Relaxed structures: BaMg2S3

In BaMg2S3, a fraction x of the S atoms was replaced by Te. Every composition used one cell of 12 atoms with 6 of these sites, and the atoms and the lattice relaxed.

BaMg2TeS2 (Immm), relaxed in HSE06 (our DFT code):
{"group": "Immm", "cell": {"a": 4.208, "b": 5.42, "c": 13.809}, "sites": [["Ba", "2a", 0, 0, 0], ["Mg", "4i", 0, 0, 0.2954], ["S", "4j", 0, 0.5, 0.3005], ["Te", "2c", 0, 0, 0.5]]}

BaMg2TeS2 (Immm), relaxed in PBEsol (VASP):
{"group": "Immm", "cell": {"a": 4.157, "b": 5.381, "c": 13.715}, "sites": [["Ba", "2a", 0, 0, 0], ["Mg", "4i", 0, 0, 0.2952], ["S", "4j", 0, 0.5, 0.3038], ["Te", "2c", 0, 0, 0.5]]}

BaMg2TeS2 (Immm), relaxed in r2SCAN (our DFT code):
{"group": "Immm", "cell": {"a": 4.219, "b": 5.436, "c": 13.812}, "sites": [["Ba", "2a", 0, 0, 0], ["Mg", "4i", 0, 0, 0.2955], ["S", "4j", 0, 0.5, 0.3], ["Te", "2c", 0, 0, 0.5]]}

BaMg2Te2S (Imm2), relaxed in HSE06 (our DFT code):
{"group": "Imm2", "cell": {"a": 4.308, "b": 5.711, "c": 14.397}, "sites": [["Ba", "2a", 0, 0, 0.9821], ["Mg", "2a", 0, 0, 0.3115], ["Mg", "2a", 0, 0, 0.7082], ["S", "2b", 0, 0.5, 0.3043], ["Te", "2a", 0, 0, 0.5023], ["Te", "2b", 0, 0.5, 0.6917]]}

BaMg2Te2S (Imm2), relaxed in PBEsol (VASP):
{"group": "Imm2", "cell": {"a": 4.251, "b": 5.654, "c": 14.341}, "sites": [["Ba", "2a", 0, 0, 0.9814], ["Mg", "2a", 0, 0, 0.3117], ["Mg", "2a", 0, 0, 0.7087], ["S", "2b", 0, 0.5, 0.3069], ["Te", "2a", 0, 0, 0.503], ["Te", "2b", 0, 0.5, 0.6883]]}

BaMg2Te2S (Imm2), relaxed in r2SCAN (our DFT code):
{"group": "Imm2", "cell": {"a": 4.322, "b": 5.73, "c": 14.404}, "sites": [["Ba", "2a", 0, 0, 0.9823], ["Mg", "2a", 0, 0, 0.3115], ["Mg", "2a", 0, 0, 0.7077], ["S", "2b", 0, 0.5, 0.3039], ["Te", "2a", 0, 0, 0.5022], ["Te", "2b", 0, 0.5, 0.6923]]}

Ba2Mg4Te5S (C2), relaxed in PBEsol (VASP):
{"group": "C2", "cell": {"a": 7.238, "b": 14.53, "c": 7.226, "beta": 105.66}, "sites": [["Ba", "4c", 0.2424, 0.2436, 0.2543], ["Mg", "4c", 0.2324, 0.0606, 0.77], ["Mg", "4c", 0.2347, 0.9487, 0.2324], ["S", "2a", 0, 0.0516, 0], ["Te", "2a", 0, 0.4415, 0], ["Te", "2b", 0, 0.5592, 0.5], ["Te", "2b", 0, 0.9394, 0.5], ["Te", "4c", 0.2495, 0.7512, 0.2402]]}

Ba2Mg4Te5S (C2), relaxed in r2SCAN (our DFT code):
{"group": "C2", "cell": {"a": 7.349, "b": 14.588, "c": 7.338, "beta": 105.45}, "sites": [["Ba", "4c", 0.2444, 0.2449, 0.2549], ["Mg", "4c", 0.23, 0.0602, 0.7715], ["Mg", "4c", 0.237, 0.9482, 0.2338], ["S", "2a", 0, 0.0466, 0], ["Te", "2a", 0, 0.4456, 0], ["Te", "2b", 0, 0.5577, 0.5], ["Te", "2b", 0, 0.9423, 0.5], ["Te", "4c", 0.2467, 0.2506, 0.7613]]}

BaMg2Te3 (Immm), relaxed in HSE06 (our DFT code):
{"group": "Immm", "cell": {"a": 4.506, "b": 5.962, "c": 14.775}, "sites": [["Ba", "2a", 0, 0, 0], ["Mg", "4i", 0, 0, 0.31], ["Te", "2c", 0, 0, 0.5], ["Te", "4j", 0, 0.5, 0.3062]]}

BaMg2Te3 (Immm), relaxed in PBEsol (VASP):
{"group": "Immm", "cell": {"a": 4.434, "b": 5.896, "c": 14.767}, "sites": [["Ba", "2a", 0, 0, 0], ["Mg", "4i", 0, 0, 0.3101], ["Te", "2c", 0, 0, 0.5], ["Te", "4j", 0, 0.5, 0.3089]]}

BaMg2Te3 (Immm), relaxed in r2SCAN (our DFT code):
{"group": "Immm", "cell": {"a": 4.519, "b": 5.982, "c": 14.794}, "sites": [["Ba", "2a", 0, 0, 0], ["Mg", "4i", 0, 0, 0.31], ["Te", "2c", 0, 0, 0.5], ["Te", "4j", 0, 0.5, 0.306]]}
